Trigonal NiAu2In4 from first principles

NiAu2In4 was modelled from PdAu2In4 (R-3m) by replacing Pd by Ni.

r2SCAN: meta-GGA DFT, gave the structure
PBEsol: plane-wave DFT, relaxed for itself
PET-OMat-S: machine-learned potential, relaxed for itself

Computing times, on virtual CPUs of a shared AMD EPYC server
Method | k-points | One run
r2SCAN | 10×10×10 | 1.8 min on 1 CPU
PBEsol | 10×10×10 | 66 s on 1 CPU
r2SCAN+rVV10 | 10×10×10 | 70 s on 1 CPU
HSE06 | 8×8×8 | 48 s on 12 CPUs
PET-OMat-S | n/a | under 1 s on 1 CPU
PBEsol+DMFT (w2dynamics) | 10×10×10 | not given
One run is the wall time to compute the 7-atom cell from scratch, at fixed geometry with those k-points, plus any analysis of its bands, orbitals and charges, which differs between methods. DMFT's k-points and times are for primitive cells, which can have fewer atoms, and one run covers its bands and all the iterations of its loop.

The properties listed below are for a state with no moment on Ni. The density of states is a broadened average over interpolated bands, and can be 20% or more from the value at the Fermi level itself.

The crystal is trigonal (R-3m). Its primitive cell in fractional coordinates:
a, b, c = 4.281, 4.281, 9.763 Å; α, β, γ = 102.66°, 102.66°, 60°
Ni 0 0 0
In 0.1988 0.1988 0.5963
In 0.8012 0.8012 0.4037
In 0.3711 0.3711 0.1134
In 0.6289 0.6289 0.8866
Au 0.091 0.091 0.273
Au 0.909 0.909 0.727

Property | r2SCAN | PBEsol | PET-OMat-S
Formation energy (eV/atom) | −0.220 | −0.176 | −0.180
Volume per atom (Å³) | 21.41 | 21.01 | 22.30
Bulk modulus (GPa) | n/a | 86 | 63
Density of states at E_F (states/eV per atom) | 0.40 | 0.41 | n/a
Shear modulus (GPa) | n/a | 22 | 15
Debye temperature from elasticity (K) | n/a | 179 | 147
Highest phonon at Γ (cm⁻¹) | 219 | 226 | 204

It has no band gap in r2SCAN. It has none in HSE06 either. Dynamical mean-field theory (PBEsol+DMFT in w2dynamics; U = 8.5 eV and J = 0.93 eV on Ni d) describes the paramagnet at 600 K. Such results depend on U and J. The paramagnet is a Fermi liquid. It has a mass enhancement of 1.1 and no large unscreened d moment.

At 0 K, r2SCAN finds no imaginary vibration at the zone centre.